Computed properties of SrNb2O6 (Pmma)

This crystal was built from BaNb2O6 (Pmma) by replacing Ba by Sr.

Method
Structure relaxed by r2SCAN in the program VASP. Also run on that structure: the hybrid HSE06 (VASP). Relaxed separately: PBEsol (VASP).

Computing times, on virtual CPUs of a shared AMD EPYC server
Method | k-points | One run
r2SCAN (VASP) | 2×6×4 | 3.1 min on 6 CPUs
PBEsol (VASP) | 2×6×4 | 3 min on 4 CPUs
r2SCAN (VASP, second run) | 2×6×4 | 5 min on 6 CPUs
HSE06 (VASP) | 1×3×2 | 3.2 min on 16 CPUs
M06-SX (VASP) | 1×3×2 | 3.4 min on 16 CPUs
One run is the wall time to compute the 18-atom cell from scratch, at fixed geometry with those k-points, plus any analysis of its bands, orbitals and charges, which differs between methods.

A machine-learned potential finds that this structure, once disturbed, distorts and gains at least 38 meV per atom. Optical values are for the mean permittivity over polarisations, from direct transitions, broadened by 0.1 eV or more, and lack excitons, local fields and phonons. They have a k-mesh of their own (4×10×6), which can leave them a few per cent off. For HSE06 they come from the transitions of r2SCAN, all moved by the difference between the direct gaps, which can jump by a few tenths of an eV where that gap changes its k-point or its bands. The onset of absorption is not the band gap. In tests on known crystals, it was typically 23% too low in PBEsol and 8% too low in r2SCAN, but 9% too high with the hybrid HSE06.

Structure
The crystal is orthorhombic (Pmma). Its primitive cell in fractional coordinates:
a, b, c = 10.438, 3.869, 6.05 Å; α, β, γ = 90°, 90°, 90°
O 0 0.5 0
O 0.5 0.5 0
O 0.25 0.5 0.8724
O 0.75 0.5 0.1276
O 0.097 0 0.7062
O 0.903 0 0.2938
O 0.403 0 0.7062
O 0.597 0 0.2938
O 0.1079 0.5 0.3885
O 0.8921 0.5 0.6115
O 0.3921 0.5 0.3885
O 0.6079 0.5 0.6115
Nb 0.0813 0.5 0.7169
Nb 0.9187 0.5 0.2831
Nb 0.4187 0.5 0.7169
Nb 0.5813 0.5 0.2831
Sr 0.25 0 0.2066
Sr 0.75 0 0.7934

Stability
At 0 K, the machine-learned potential MACE-MPA-0 finds it unstable, with imaginary vibration at the zone centre (down to 134i cm⁻¹).

Properties
Property | Method and value
Band gap (eV) | r2SCAN gives 2.57, HSE06 gives 3.51, PBEsol gives 2.19
Formation energy (eV/atom) | r2SCAN gives −3.094, PBEsol gives −2.900
Volume per atom (Å³) | r2SCAN gives 13.57, PBEsol gives 13.40
Onset of strong absorption (10 per μm), in eV | r2SCAN gives 3.55, HSE06 gives 4.45, PBEsol gives 3.15

In r2SCAN the gap is indirect; the valence edge is mainly O p; the conduction edge is mainly Nb d.

Experiment
A sample of this composition has been made, with a cell that fits P21/c (Parim et al., 2026).